Relaxed structures: Pb2ZrSnO6

Biaxial strain was applied to Pb2ZrSnO6 in the (010) plane. Positive strain is tensile. Indices refer to the conventional cell of the ordered crystal (Pmm2). On the tetragonal axes of the simpler crystal in which Zr and Sn aren't told apart, (010) is of the type {100}. The atoms and the rest of the lattice relaxed, so that the only stress is the imposed one.

Pb2ZrSnO6 (Pmm2), +1.2% biaxial strain in the (010) plane, relaxed in PBEsol (VASP):
{"group": "Pmm2", "cell": {"a": 4.158, "b": 8.114, "c": 4.243}, "sites": [["O", "1a", 0, 0, 0.5135], ["O", "1b", 0, 0.5, 0.5121], ["O", "1c", 0.5, 0, 0.9693], ["O", "1d", 0.5, 0.5, 0.9721], ["O", "2h", 0.5, 0.247, 0.5081], ["Pb", "2g", 0, 0.2467, 0.8748], ["Sn", "1c", 0.5, 0, 0.4475], ["Zr", "1d", 0.5, 0.5, 0.4392]]}

Pb2ZrSnO6 (Pmm2), +2.4% biaxial strain in the (010) plane, relaxed in PBEsol (VASP):
{"group": "Pmm2", "cell": {"a": 4.207, "b": 8.055, "c": 4.294}, "sites": [["O", "1a", 0, 0, 0.5138], ["O", "1b", 0, 0.5, 0.5104], ["O", "1c", 0.5, 0, 0.9717], ["O", "1d", 0.5, 0.5, 0.9758], ["O", "2h", 0.5, 0.247, 0.5133], ["Pb", "2g", 0, 0.2465, 0.8702], ["Sn", "1c", 0.5, 0, 0.4446], ["Zr", "1d", 0.5, 0.5, 0.4362]]}

Pb2ZrSnO6 (Pmm2), +3.6% biaxial strain in the (010) plane, relaxed in PBEsol (VASP):
{"group": "Pmm2", "cell": {"a": 4.257, "b": 7.995, "c": 4.344}, "sites": [["O", "1a", 0, 0, 0.5139], ["O", "1b", 0, 0.5, 0.5091], ["O", "1c", 0.5, 0, 0.9744], ["O", "1d", 0.5, 0.5, 0.9801], ["O", "2h", 0.5, 0.2469, 0.5189], ["Pb", "2g", 0, 0.2463, 0.8654], ["Sn", "1c", 0.5, 0, 0.4407], ["Zr", "1d", 0.5, 0.5, 0.4328]]}

Pb2ZrSnO6 (Pmm2), +3.6% biaxial strain in the (010) plane, other dimensions held, relaxed in PBEsol (VASP):
{"group": "Pmm2", "cell": {"a": 4.257, "b": 8.174, "c": 4.344}, "sites": [["O", "1a", 0, 0, 0.5169], ["O", "1b", 0, 0.5, 0.5129], ["O", "1c", 0.5, 0, 0.9747], ["O", "1d", 0.5, 0.5, 0.984], ["O", "2h", 0.5, 0.2468, 0.5146], ["Pb", "2g", 0, 0.2459, 0.8604], ["Sn", "1c", 0.5, 0, 0.444], ["Zr", "1d", 0.5, 0.5, 0.437]]}
